Crystal record: Fe3Pt2Mn3 (P-4m2)

This crystal was built from Fe3Pt2Ni3 (P-4m2; itself made from PtNi3 by substitution) by replacing Ni by Mn.

The geometry is from PBE (VASP, 500 eV cutoff) under symmetry constraints. Single-point runs followed with all-electron LDA (FLEUR). Values from the machine-learned potential PET-OMat-S follow a separate relaxation.

Computing times, on virtual CPUs of a shared server
Method | k-points | One run
PBE (VASP) | 11×11×5 | not given
LDA (FLEUR) | 11×11×5 | 17 min on 6 CPUs
PET-OMat-S | n/a | under 1 s on 1 CPU
One run is the wall time to compute the 8-atom cell from scratch, at fixed geometry with those k-points, plus any analysis of its bands, orbitals and charges, which differs between methods.

The density of states is a broadened average over interpolated bands, and can be 20% or more from the value at the Fermi level itself. The formation energy's elemental references include antiferromagnetic fcc Mn. Bulk Fe3Pt2Mn3 was computed with parallel spins. At its relaxed geometry under PBE, one antiparallel start ends about 90 meV per magnetic atom lower, so the moment, gap and stability given are not the ground state's.

data_Fe3Pt2Mn3
_symmetry_space_group_name_H-M 'P-4m2'
_symmetry_Int_Tables_number 115
_cell_length_a 3.867
_cell_length_b 3.867
_cell_length_c 7.316
_cell_angle_alpha 90
_cell_angle_beta 90
_cell_angle_gamma 90
loop_
_atom_site_label
_atom_site_fract_x
_atom_site_fract_y
_atom_site_fract_z
Fe1 0.5 0 0.2418
Fe2 0.5 0.5 0
Mn1 0 0.5 0.2456
Mn2 0.5 0.5 0.5
Pt1 0 0 0
Pt2 0 0 0.5

Property | PBE | PET-OMat-S | LDA
Formation energy (eV/atom) | −0.012 | −0.095 | n/a
Spin moment per atom (μB) | 2.36 | n/a | 1.91
Volume per atom (Å³) | 13.67 | 12.94 | n/a
Bulk modulus (GPa) | n/a | 111 | n/a
Density of states at E_F (states/eV per atom) | 1.13 | n/a | 1.87

It has no band gap in PBE, and the states at the Fermi level are mainly Fe d and Mn d.

At 0 K, PET-OMat-S finds no imaginary vibration in a supercell of 32 atoms.